Orthorhombic CaTi2S4 from first principles

CaTi2S4 was derived from CaTi2S4 (P2/m) by relaxing it anew from a structure of space group C2/c.

Method
We optimised the atoms and lattice with plane-wave PBEsol in GPAW, keeping the symmetry. For comparison we relaxed it with the machine-learned potential PET-OMat-S.

Computing times, on virtual CPUs of a shared server
Method | k-points | One run
PBEsol (GPAW) | 5×5×6 | 6.7 min on 8 CPUs
r2SCAN (Quantum ESPRESSO) | 5×5×6 | not given
PET-OMat-S | n/a | under 1 s on 1 CPU
One run is the wall time to compute the 14-atom cell from scratch, at fixed geometry with those k-points, plus any analysis of its bands, orbitals and charges, which differs between methods.

The cell relaxed into a higher symmetry, space group 74. The formation energy's elemental references include the S8 molecule. Bulk CaTi2S4 (C2/c) was computed with parallel spins. At its relaxed geometry under PBEsol, one antiparallel start ends within 15 meV per magnetic atom, so the true order is left open.

Properties
Property | Method and value
Formation energy (eV/atom) | PBEsol gives −1.446, PET-OMat-S gives −1.405
Spin moment per atom (μB) | PBEsol gives 0.27
Volume per atom (Å³) | PBEsol gives 20.66, PET-OMat-S gives 21.49
Bulk modulus (GPa) | PET-OMat-S gives 72

It has no band gap in PBEsol, and the states at the Fermi level are mainly Ti d. LDA in the program VASP disagrees on the spin moment per atom, giving 0.00 μB. Local-orbital PBEsol in the program CP2K has no result, as it didn't converge within the allowed steps.

Stability
At 0 K, PET-OMat-S finds no imaginary vibration at the zone centre. In PBEsol another structure, of space group P2/m, lies 225 meV/atom lower.

Structure
The crystal is orthorhombic (Imma). Its primitive cell in POSCAR format:
CaTi2S4
1.0
5.2181 -5.3182 0.0387
5.2181 5.3182 0.0387
-5.0064 0 5.1752
S Ca Ti
8 2 4
Direct
0.7763 0.7607 0.5185
0.2393 0.2237 0.9815
0.7689 0.2311 0.4802
0.2237 0.2393 0.4815
0.2311 0.7689 0.9802
0.7607 0.7763 0.0185
0.7689 0.2311 0.0198
0.2311 0.7689 0.5198
0 0.5 0
0.5 0 0.5
0.3762 0.6238 0.75
0.6238 0.3762 0.25
0 0 0
0 0 0.5